Relaxed structures: LiMgLa2Rh2Si4

In LiMgLa2Rh2Si4, every Rh atom was replaced by Co, Ru or Ir. Each began in the structure of LiMgLa2Rh2Si4, and the atoms and the lattice relaxed within its symmetry.

LiMgLa2Rh2Si4 (C222), relaxed in PBEsol:
{"group": "C222", "cell": {"a": 5.882, "b": 10.34, "c": 5.887}, "sites": [["La", "4k", 0.25, 0.25, 0.7486], ["Li", "2c", 0, 0.5, 0.5], ["Mg", "2a", 0, 0, 0], ["Rh", "2b", 0, 0.5, 0], ["Rh", "2d", 0, 0, 0.5], ["Si", "8l", 0.2414, 0.3675, 0.2593]]}

LiMgLa2Co2Si4 (C222), spin-polarized, relaxed in PBEsol:
{"group": "C222", "cell": {"a": 5.847, "b": 10.015, "c": 5.85}, "sites": [["Co", "2b", 0, 0.5, 0], ["Co", "2d", 0, 0, 0.5], ["La", "4k", 0.25, 0.25, 0.7481], ["Li", "2c", 0, 0.5, 0.5], ["Mg", "2a", 0, 0, 0], ["Si", "8l", 0.2408, 0.3734, 0.2606]]}

LiMgLa2Ru2Si4 (C222), relaxed in PBEsol:
{"group": "C222", "cell": {"a": 5.879, "b": 10.374, "c": 5.876}, "sites": [["La", "4k", 0.25, 0.25, 0.7483], ["Li", "2c", 0, 0.5, 0.5], ["Mg", "2a", 0, 0, 0], ["Ru", "2b", 0, 0.5, 0], ["Ru", "2d", 0, 0, 0.5], ["Si", "8l", 0.2417, 0.3711, 0.2595]]}

LiMgLa2Ir2Si4 (C222), relaxed in PBEsol:
{"group": "C222", "cell": {"a": 5.84, "b": 10.422, "c": 5.845}, "sites": [["Ir", "2b", 0, 0.5, 0], ["Ir", "2d", 0, 0, 0.5], ["La", "4k", 0.25, 0.25, 0.7492], ["Li", "2c", 0, 0.5, 0.5], ["Mg", "2a", 0, 0, 0], ["Si", "8l", 0.2408, 0.3693, 0.2599]]}
